Relaxed structures: Zr2CuPdAl2

In Zr2CuPdAl2, every Zr atom was replaced by Sc, Ti, Hf or Ta. Each began in the structure of Zr2CuPdAl2, and the atoms and the lattice relaxed within its symmetry.

Zr2CuPdAl2 (C2/m), spin-polarized, relaxed in LDA (VASP) (doubtful):
{"group": "C2/m", "cell": {"a": 8.793, "b": 5.215, "c": 5.116, "beta": 125.39}, "sites": [["Al", "4e", 0.25, 0.25, 0], ["Cu", "2a", 0, 0, 0], ["Pd", "2c", 0, 0, 0.5], ["Zr", "4i", 0.1242, 0.5, 0.3754]]}

Zr2CuPdAl2 (C2/m), spin-polarized, relaxed in HISS (our DFT code):
{"group": "C2/m", "cell": {"a": 8.94, "b": 5.277, "c": 5.263, "beta": 125.92}, "sites": [["Al", "4e", 0.25, 0.25, 0], ["Cu", "2b", 0, 0.5, 0], ["Pd", "2d", 0, 0.5, 0.5], ["Zr", "4i", 0.1239, 0, 0.3727]]}

Sc2CuPdAl2 (C2/m), relaxed in PBEsol (our DFT code):
{"group": "C2/m", "cell": {"a": 8.789, "b": 5.246, "c": 5.246, "beta": 125.77}, "sites": [["Al", "4e", 0.25, 0.25, 0], ["Cu", "2b", 0, 0.5, 0], ["Pd", "2d", 0, 0.5, 0.5], ["Sc", "4i", 0.1281, 0, 0.3769]]}

Sc2CuPdAl2 (C2/m), relaxed in HSE06 (our DFT code):
{"group": "C2/m", "cell": {"a": 8.917, "b": 5.251, "c": 5.32, "beta": 125.87}, "sites": [["Al", "4e", 0.25, 0.25, 0], ["Cu", "2b", 0, 0.5, 0], ["Pd", "2d", 0, 0.5, 0.5], ["Sc", "4i", 0.126, 0, 0.3746]]}

Sc2CuPdAl2 (C2/m), relaxed in HISS (our DFT code):
{"group": "C2/m", "cell": {"a": 8.92, "b": 5.235, "c": 5.319, "beta": 125.86}, "sites": [["Al", "4e", 0.25, 0.25, 0], ["Cu", "2b", 0, 0.5, 0], ["Pd", "2d", 0, 0.5, 0.5], ["Sc", "4i", 0.1256, 0, 0.3744]]}

Ti2CuPdAl2 (C2/m), spin-polarized, relaxed in PBEsol (our DFT code):
{"group": "C2/m", "cell": {"a": 8.496, "b": 5.1, "c": 5.023, "beta": 125.31}, "sites": [["Al", "4e", 0.25, 0.25, 0], ["Cu", "2b", 0, 0.5, 0], ["Pd", "2d", 0, 0.5, 0.5], ["Ti", "4i", 0.1234, 0, 0.3733]]}

Ti2CuPdAl2 (C2/m), spin-polarized, relaxed in HSE06 (our DFT code):
{"group": "C2/m", "cell": {"a": 8.582, "b": 5.137, "c": 5.099, "beta": 125.77}, "sites": [["Al", "4e", 0.25, 0.25, 0], ["Cu", "2b", 0, 0.5, 0], ["Pd", "2d", 0, 0.5, 0.5], ["Ti", "4i", 0.1256, 0, 0.3771]]}

Ti2CuPdAl2 (C2/m), spin-polarized, relaxed in HISS (our DFT code) (doubtful):
{"group": "C2/m", "cell": {"a": 8.577, "b": 5.135, "c": 5.116, "beta": 125.96}, "sites": [["Al", "4e", 0.25, 0.25, 0], ["Cu", "2b", 0, 0.5, 0], ["Pd", "2d", 0, 0.5, 0.5], ["Ti", "4i", 0.127, 0, 0.3789]]}

Hf2CuPdAl2 (C2/m), relaxed in PBEsol (our DFT code):
{"group": "C2/m", "cell": {"a": 8.807, "b": 5.208, "c": 5.125, "beta": 125.27}, "sites": [["Al", "4e", 0.25, 0.25, 0], ["Cu", "2a", 0, 0, 0], ["Hf", "4i", 0.1242, 0.5, 0.3756], ["Pd", "2c", 0, 0, 0.5]]}

Hf2CuPdAl2 (C2/m), relaxed in HSE06 (our DFT code):
{"group": "C2/m", "cell": {"a": 8.89, "b": 5.249, "c": 5.182, "beta": 125.35}, "sites": [["Al", "4e", 0.25, 0.25, 0], ["Cu", "2b", 0, 0.5, 0], ["Hf", "4i", 0.1255, 0, 0.3784], ["Pd", "2d", 0, 0.5, 0.5]]}

Hf2CuPdAl2 (C2/m), relaxed in HISS (our DFT code):
{"group": "C2/m", "cell": {"a": 8.862, "b": 5.237, "c": 5.186, "beta": 125.32}, "sites": [["Al", "4e", 0.25, 0.25, 0], ["Cu", "2b", 0, 0.5, 0], ["Hf", "4i", 0.1265, 0, 0.3789], ["Pd", "2d", 0, 0.5, 0.5]]}

Ta2CuPdAl2 (C2/m), relaxed in PBEsol (our DFT code):
{"group": "C2/m", "cell": {"a": 8.558, "b": 5.089, "c": 4.964, "beta": 125.19}, "sites": [["Al", "4e", 0.25, 0.25, 0], ["Cu", "2a", 0, 0, 0], ["Pd", "2c", 0, 0, 0.5], ["Ta", "4i", 0.1203, 0.5, 0.3683]]}

Ta2CuPdAl2 (C2/m), relaxed in LDA (VASP):
{"group": "C2/m", "cell": {"a": 8.495, "b": 5.061, "c": 4.926, "beta": 125.12}, "sites": [["Al", "4e", 0.25, 0.25, 0], ["Cu", "2a", 0, 0, 0], ["Pd", "2c", 0, 0, 0.5], ["Ta", "4i", 0.1199, 0.5, 0.3676]]}

Ta2CuPdAl2 (C2/m), relaxed in HSE06 (our DFT code):
{"group": "C2/m", "cell": {"a": 8.604, "b": 5.122, "c": 5.003, "beta": 125.44}, "sites": [["Al", "4e", 0.25, 0.25, 0], ["Cu", "2a", 0, 0, 0], ["Pd", "2c", 0, 0, 0.5], ["Ta", "4i", 0.1201, 0.5, 0.3681]]}

Ta2CuPdAl2 (C2/m), relaxed in HISS (our DFT code):
{"group": "C2/m", "cell": {"a": 8.584, "b": 5.108, "c": 4.997, "beta": 125.45}, "sites": [["Al", "4e", 0.25, 0.25, 0], ["Cu", "2a", 0, 0, 0], ["Pd", "2c", 0, 0, 0.5], ["Ta", "4i", 0.1207, 0.5, 0.3688]]}

Ti2CuPdAl2 (C2/m), held on the lattice of Zr2CuPdAl2, spin-polarized, relaxed in r2SCAN (our DFT code):
{"group": "C2/m", "cell": {"a": 8.934, "b": 5.276, "c": 5.247, "beta": 125.76}, "sites": [["Al", "4e", 0.25, 0.25, 0], ["Cu", "2b", 0, 0.5, 0], ["Pd", "2d", 0, 0.5, 0.5], ["Ti", "4i", 0.1253, 0, 0.3751]]}

Ti2CuPdAl2 (C2/m), held on the lattice of Zr2CuPdAl2, spin-polarized, relaxed in PBEsol (our DFT code):
{"group": "C2/m", "cell": {"a": 8.866, "b": 5.25, "c": 5.162, "beta": 125.47}, "sites": [["Al", "4e", 0.25, 0.25, 0], ["Cu", "2b", 0, 0.5, 0], ["Pd", "2d", 0, 0.5, 0.5], ["Ti", "4i", 0.1228, 0, 0.3716]]}

Ti2CuPdAl2 (C2/m), held on the lattice of Zr2CuPdAl2, spin-polarized, relaxed in HSE06 (our DFT code):
{"group": "C2/m", "cell": {"a": 8.945, "b": 5.284, "c": 5.26, "beta": 125.9}, "sites": [["Al", "4e", 0.25, 0.25, 0], ["Cu", "2b", 0, 0.5, 0], ["Pd", "2d", 0, 0.5, 0.5], ["Ti", "4i", 0.1268, 0, 0.3785]]}

Ti2CuPdAl2 (C2/m), held on the lattice of Zr2CuPdAl2, spin-polarized, relaxed in HISS (our DFT code) (doubtful):
{"group": "C2/m", "cell": {"a": 8.94, "b": 5.277, "c": 5.263, "beta": 125.92}, "sites": [["Al", "4e", 0.25, 0.25, 0], ["Cu", "2b", 0, 0.5, 0], ["Pd", "2d", 0, 0.5, 0.5], ["Ti", "4i", 0.1269, 0, 0.3847]]}
